Relaxed structures: RbBaSb

In RbBaSb, every Sb atom was replaced by P or Bi. Each began in the structure of RbBaSb, and the atoms and the lattice relaxed within its symmetry.

RbBaSb (P63/mmc), relaxed in HSE06 (VASP):
{"group": "P6_3/mmc", "cell": {"a": 6.112, "c": 7.528}, "sites": [["Ba", "2c", "1/3", "2/3", 0.25], ["Rb", "2a", 0, 0, 0], ["Sb", "2d", "1/3", "2/3", 0.75]]}

RbBaSb (P63/mmc), relaxed in PBEsol (VASP):
{"group": "P6_3/mmc", "cell": {"a": 6.027, "c": 7.387}, "sites": [["Ba", "2c", "1/3", "2/3", 0.25], ["Rb", "2a", 0, 0, 0], ["Sb", "2d", "1/3", "2/3", 0.75]]}

RbBaSb (P63/mmc), relaxed in r2SCAN (VASP):
{"group": "P6_3/mmc", "cell": {"a": 6.114, "c": 7.534}, "sites": [["Ba", "2c", "1/3", "2/3", 0.25], ["Rb", "2a", 0, 0, 0], ["Sb", "2d", "1/3", "2/3", 0.75]]}

RbBaSb (P63/mmc), relaxed in GAM (VASP):
{"group": "P6_3/mmc", "cell": {"a": 6.253, "c": 7.778}, "sites": [["Ba", "2c", "1/3", "2/3", 0.25], ["Rb", "2a", 0, 0, 0], ["Sb", "2d", "1/3", "2/3", 0.75]]}

RbBaSb (P63/mmc), relaxed in optB88-vdW (Quantum ESPRESSO):
{"group": "P6_3/mmc", "cell": {"a": 6.072, "c": 7.464}, "sites": [["Ba", "2c", "1/3", "2/3", 0.25], ["Rb", "2a", 0, 0, 0], ["Sb", "2d", "1/3", "2/3", 0.75]]}

RbBaSb (P63/mmc), relaxed in LAK (VASP):
{"group": "P6_3/mmc", "cell": {"a": 6.174, "c": 7.641}, "sites": [["Ba", "2c", "1/3", "2/3", 0.25], ["Rb", "2a", 0, 0, 0], ["Sb", "2d", "1/3", "2/3", 0.75]]}

RbBaSb (P63/mmc), relaxed in HSEsol (VASP):
{"group": "P6_3/mmc", "cell": {"a": 6.037, "c": 7.4}, "sites": [["Ba", "2c", "1/3", "2/3", 0.25], ["Rb", "2a", 0, 0, 0], ["Sb", "2d", "1/3", "2/3", 0.75]]}

RbBaSb (P63/mmc), relaxed in AM05 (SIESTA):
{"group": "P6_3/mmc", "cell": {"a": 6.076, "c": 7.433}, "sites": [["Ba", "2c", "1/3", "2/3", 0.25], ["Rb", "2a", 0, 0, 0], ["Sb", "2d", "1/3", "2/3", 0.75]]}

RbBaP (P63/mmc), unstable to distortion according to a learned potential, relaxed in PBEsol (VASP):
{"group": "P6_3/mmc", "cell": {"a": 5.578, "c": 6.98}, "sites": [["Ba", "2c", "1/3", "2/3", 0.25], ["P", "2d", "1/3", "2/3", 0.75], ["Rb", "2a", 0, 0, 0]]}

RbBaP (P63/mmc), unstable to distortion according to a learned potential, relaxed in r2SCAN (VASP):
{"group": "P6_3/mmc", "cell": {"a": 5.653, "c": 7.109}, "sites": [["Ba", "2c", "1/3", "2/3", 0.25], ["P", "2d", "1/3", "2/3", 0.75], ["Rb", "2a", 0, 0, 0]]}

RbBaP (P63/mmc), unstable to distortion according to a learned potential, relaxed in GAM (VASP):
{"group": "P6_3/mmc", "cell": {"a": 5.702, "c": 7.356}, "sites": [["Ba", "2c", "1/3", "2/3", 0.25], ["P", "2d", "1/3", "2/3", 0.75], ["Rb", "2a", 0, 0, 0]]}

RbBaP (P63/mmc), unstable to distortion according to a learned potential, relaxed in optB88-vdW (Quantum ESPRESSO):
{"group": "P6_3/mmc", "cell": {"a": 5.642, "c": 7.063}, "sites": [["Ba", "2c", "1/3", "2/3", 0.25], ["P", "2d", "1/3", "2/3", 0.75], ["Rb", "2a", 0, 0, 0]]}

RbBaP (P63/mmc), unstable to distortion according to a learned potential, relaxed in LAK (VASP):
{"group": "P6_3/mmc", "cell": {"a": 5.683, "c": 7.169}, "sites": [["Ba", "2c", "1/3", "2/3", 0.25], ["P", "2d", "1/3", "2/3", 0.75], ["Rb", "2a", 0, 0, 0]]}

RbBaP (P63/mmc), unstable to distortion according to a learned potential, relaxed in HSEsol (VASP):
{"group": "P6_3/mmc", "cell": {"a": 5.585, "c": 6.983}, "sites": [["Ba", "2c", "1/3", "2/3", 0.25], ["P", "2d", "1/3", "2/3", 0.75], ["Rb", "2a", 0, 0, 0]]}

RbBaP (P63/mmc), unstable to distortion according to a learned potential, relaxed in AM05 (SIESTA):
{"group": "P6_3/mmc", "cell": {"a": 5.632, "c": 7.051}, "sites": [["Ba", "2c", "1/3", "2/3", 0.25], ["P", "2d", "1/3", "2/3", 0.75], ["Rb", "2a", 0, 0, 0]]}

RbBaBi (P63/mmc), relaxed in PBEsol (VASP):
{"group": "P6_3/mmc", "cell": {"a": 6.128, "c": 7.493}, "sites": [["Ba", "2c", "1/3", "2/3", 0.25], ["Bi", "2d", "1/3", "2/3", 0.75], ["Rb", "2a", 0, 0, 0]]}

RbBaBi (P63/mmc), relaxed in r2SCAN (VASP):
{"group": "P6_3/mmc", "cell": {"a": 6.205, "c": 7.645}, "sites": [["Ba", "2c", "1/3", "2/3", 0.25], ["Bi", "2d", "1/3", "2/3", 0.75], ["Rb", "2a", 0, 0, 0]]}

RbBaBi (P63/mmc), relaxed in GAM (VASP):
{"group": "P6_3/mmc", "cell": {"a": 6.407, "c": 7.931}, "sites": [["Ba", "2c", "1/3", "2/3", 0.25], ["Bi", "2d", "1/3", "2/3", 0.75], ["Rb", "2a", 0, 0, 0]]}

RbBaBi (P63/mmc), relaxed in optB88-vdW (Quantum ESPRESSO):
{"group": "P6_3/mmc", "cell": {"a": 6.168, "c": 7.576}, "sites": [["Ba", "2c", "1/3", "2/3", 0.25], ["Bi", "2d", "1/3", "2/3", 0.75], ["Rb", "2a", 0, 0, 0]]}

RbBaBi (P63/mmc), relaxed in LAK (VASP):
{"group": "P6_3/mmc", "cell": {"a": 6.295, "c": 7.792}, "sites": [["Ba", "2c", "1/3", "2/3", 0.25], ["Bi", "2d", "1/3", "2/3", 0.75], ["Rb", "2a", 0, 0, 0]]}

RbBaBi (P63/mmc), relaxed in HSEsol (VASP):
{"group": "P6_3/mmc", "cell": {"a": 6.13, "c": 7.509}, "sites": [["Ba", "2c", "1/3", "2/3", 0.25], ["Bi", "2d", "1/3", "2/3", 0.75], ["Rb", "2a", 0, 0, 0]]}

RbBaBi (P63/mmc), relaxed in AM05 (SIESTA):
{"group": "P6_3/mmc", "cell": {"a": 6.184, "c": 7.531}, "sites": [["Ba", "2c", "1/3", "2/3", 0.25], ["Bi", "2d", "1/3", "2/3", 0.75], ["Rb", "2a", 0, 0, 0]]}

RbBaBi (P63/mmc), held on the lattice of RbBaSb, relaxed in HSE06 (VASP):
{"group": "P6_3/mmc", "cell": {"a": 6.112, "c": 7.528}, "sites": [["Ba", "2c", "1/3", "2/3", 0.25], ["Bi", "2d", "1/3", "2/3", 0.75], ["Rb", "2a", 0, 0, 0]]}

RbBaBi (P63/mmc), held on the lattice of RbBaSb, relaxed in PBEsol (VASP):
{"group": "P6_3/mmc", "cell": {"a": 6.027, "c": 7.387}, "sites": [["Ba", "2c", "1/3", "2/3", 0.25], ["Bi", "2d", "1/3", "2/3", 0.75], ["Rb", "2a", 0, 0, 0]]}

RbBaBi (P63/mmc), held on the lattice of RbBaSb, relaxed in r2SCAN (VASP):
{"group": "P6_3/mmc", "cell": {"a": 6.114, "c": 7.534}, "sites": [["Ba", "2c", "1/3", "2/3", 0.25], ["Bi", "2d", "1/3", "2/3", 0.75], ["Rb", "2a", 0, 0, 0]]}

RbBaBi (P63/mmc), held on the lattice of RbBaSb, relaxed in GAM (VASP):
{"group": "P6_3/mmc", "cell": {"a": 6.253, "c": 7.778}, "sites": [["Ba", "2c", "1/3", "2/3", 0.25], ["Bi", "2d", "1/3", "2/3", 0.75], ["Rb", "2a", 0, 0, 0]]}

RbBaBi (P63/mmc), held on the lattice of RbBaSb, relaxed in optB88-vdW (Quantum ESPRESSO):
{"group": "P6_3/mmc", "cell": {"a": 6.072, "c": 7.464}, "sites": [["Ba", "2c", "1/3", "2/3", 0.25], ["Bi", "2d", "1/3", "2/3", 0.75], ["Rb", "2a", 0, 0, 0]]}

RbBaBi (P63/mmc), held on the lattice of RbBaSb, relaxed in LAK (VASP):
{"group": "P6_3/mmc", "cell": {"a": 6.174, "c": 7.641}, "sites": [["Ba", "2c", "1/3", "2/3", 0.25], ["Bi", "2d", "1/3", "2/3", 0.75], ["Rb", "2a", 0, 0, 0]]}

RbBaBi (P63/mmc), held on the lattice of RbBaSb, relaxed in HSEsol (VASP):
{"group": "P6_3/mmc", "cell": {"a": 6.037, "c": 7.4}, "sites": [["Ba", "2c", "1/3", "2/3", 0.25], ["Bi", "2d", "1/3", "2/3", 0.75], ["Rb", "2a", 0, 0, 0]]}

RbBaBi (P63/mmc), held on the lattice of RbBaSb, relaxed in AM05 (SIESTA):
{"group": "P6_3/mmc", "cell": {"a": 6.076, "c": 7.433}, "sites": [["Ba", "2c", "1/3", "2/3", 0.25], ["Bi", "2d", "1/3", "2/3", 0.75], ["Rb", "2a", 0, 0, 0]]}
